Relaxed structures: BeZnSn2As4

In BeZnSn2As4, every Sn atom was replaced by Si or Pb. Each began in the structure of BeZnSn2As4, and the atoms and the lattice relaxed within its symmetry.

BeZnSn2As4 (I-42m), relaxed in PBEsol (VASP):
{"group": "I-42m", "cell": {"a": 5.767, "c": 11.296}, "sites": [["As", "8i", 0.236, 0.236, 0.8949], ["Be", "2a", 0, 0, 0], ["Sn", "4d", 0, 0.5, 0.25], ["Zn", "2b", 0, 0, 0.5]]}

BeZnSn2As4 (I-42m), relaxed in PBEsol+D3 (GPAW):
{"group": "I-42m", "cell": {"a": 5.724, "c": 11.187}, "sites": [["As", "8i", 0.2362, 0.2362, 0.8947], ["Be", "2a", 0, 0, 0], ["Sn", "4d", 0, 0.5, 0.25], ["Zn", "2b", 0, 0, 0.5]]}

BeZnSn2As4 (I-42m), relaxed in SCAN (VASP):
{"group": "I-42m", "cell": {"a": 5.774, "c": 11.343}, "sites": [["As", "8i", 0.2366, 0.2366, 0.8943], ["Be", "2a", 0, 0, 0], ["Sn", "4d", 0, 0.5, 0.25], ["Zn", "2b", 0, 0, 0.5]]}

BeZnSi2As4 (I-42m), relaxed in PBEsol (VASP):
{"group": "I-42m", "cell": {"a": 5.421, "c": 10.882}, "sites": [["As", "8i", 0.2359, 0.2359, 0.8807], ["Be", "2a", 0, 0, 0], ["Si", "4d", 0, 0.5, 0.25], ["Zn", "2b", 0, 0, 0.5]]}

BeZnSi2As4 (I-42m), relaxed in PBEsol+D3 (GPAW):
{"group": "I-42m", "cell": {"a": 5.388, "c": 10.805}, "sites": [["As", "8i", 0.2358, 0.2358, 0.8808], ["Be", "2a", 0, 0, 0], ["Si", "4d", 0, 0.5, 0.25], ["Zn", "2b", 0, 0, 0.5]]}

BeZnPb2As4 (I-42m), relaxed in PBEsol (VASP):
{"group": "I-42m", "cell": {"a": 5.874, "c": 11.462}, "sites": [["As", "8i", 0.2359, 0.2359, 0.9007], ["Be", "2a", 0, 0, 0], ["Pb", "4d", 0, 0.5, 0.25], ["Zn", "2b", 0, 0, 0.5]]}

BeZnPb2As4 (I-42m), relaxed in PBEsol+D3 (GPAW):
{"group": "I-42m", "cell": {"a": 5.825, "c": 11.308}, "sites": [["As", "8i", 0.2362, 0.2362, 0.9003], ["Be", "2a", 0, 0, 0], ["Pb", "4d", 0, 0.5, 0.25], ["Zn", "2b", 0, 0, 0.5]]}

BeZnPb2As4 (I-42m), relaxed in SCAN (VASP):
{"group": "I-42m", "cell": {"a": 5.872, "c": 11.461}, "sites": [["As", "8i", 0.2366, 0.2366, 0.8994], ["Be", "2a", 0, 0, 0], ["Pb", "4d", 0, 0.5, 0.25], ["Zn", "2b", 0, 0, 0.5]]}

BeZnPb2As4 (I-42m), held on the lattice of BeZnSn2As4, relaxed in r2SCAN (VASP):
{"group": "I-42m", "cell": {"a": 5.783, "c": 11.365}, "sites": [["As", "8i", 0.2359, 0.2359, 0.8998], ["Be", "2a", 0, 0, 0], ["Pb", "4d", 0, 0.5, 0.25], ["Zn", "2b", 0, 0, 0.5]]}

BeZnPb2As4 (I-42m), held on the lattice of BeZnSn2As4, relaxed in PBEsol (VASP):
{"group": "I-42m", "cell": {"a": 5.767, "c": 11.297}, "sites": [["As", "8i", 0.2355, 0.2355, 0.9013], ["Be", "2a", 0, 0, 0], ["Pb", "4d", 0, 0.5, 0.25], ["Zn", "2b", 0, 0, 0.5]]}

BeZnPb2As4 (I-42m), held on the lattice of BeZnSn2As4, relaxed in PBEsol+D3 (GPAW):
{"group": "I-42m", "cell": {"a": 5.723, "c": 11.187}, "sites": [["As", "8i", 0.2357, 0.2357, 0.9008], ["Be", "2a", 0, 0, 0], ["Pb", "4d", 0, 0.5, 0.25], ["Zn", "2b", 0, 0, 0.5]]}
